Relaxed structures: Fe3NiN

A uniaxial stress strained Fe3NiN along [110]. Positive strain is tensile. The atoms and the rest of the lattice relaxed, so that the only stress is the imposed one.

Fe3NiN (Pm-3m), -1.5% uniaxial strain along [110], spin-polarized, relaxed in PBEsol (GPAW):
{"group": "Cmmm", "cell": {"a": 5.196, "b": 5.314, "c": 3.74}, "sites": [["Fe", "2b", 0, 0.5, 0], ["Fe", "4f", 0.25, 0.25, 0.5], ["N", "2c", 0, 0.5, 0.5], ["Ni", "2a", 0, 0, 0]]}

Fe3NiN (Pm-3m), -0.75% uniaxial strain along [110], spin-polarized, relaxed in PBEsol (GPAW):
{"group": "Cmmm", "cell": {"a": 5.236, "b": 5.294, "c": 3.736}, "sites": [["Fe", "2b", 0, 0.5, 0], ["Fe", "4f", 0.25, 0.25, 0.5], ["N", "2c", 0, 0.5, 0.5], ["Ni", "2a", 0, 0, 0]]}

Fe3NiN (Pm-3m), +0.75% uniaxial strain along [110], spin-polarized, relaxed in PBEsol (GPAW):
{"group": "Cmmm", "cell": {"a": 5.255, "b": 5.315, "c": 3.726}, "sites": [["Fe", "2b", 0, 0.5, 0], ["Fe", "4f", 0.25, 0.25, 0.5], ["N", "2c", 0, 0.5, 0.5], ["Ni", "2a", 0, 0, 0]]}

Fe3NiN (Pm-3m), +1.5% uniaxial strain along [110], spin-polarized, relaxed in PBEsol (GPAW):
{"group": "Cmmm", "cell": {"a": 5.234, "b": 5.355, "c": 3.722}, "sites": [["Fe", "2b", 0, 0.5, 0], ["Fe", "4f", 0.25, 0.25, 0.5], ["N", "2c", 0, 0.5, 0.5], ["Ni", "2a", 0, 0, 0]]}

Fe3NiN (Pm-3m), +1.5% uniaxial strain along [110], other dimensions held, spin-polarized, relaxed in PBEsol (GPAW):
{"group": "Cmmm", "cell": {"a": 5.275, "b": 5.355, "c": 3.73}, "sites": [["Fe", "2b", 0, 0.5, 0], ["Fe", "4f", 0.25, 0.25, 0.5], ["N", "2c", 0, 0.5, 0.5], ["Ni", "2a", 0, 0, 0]]}
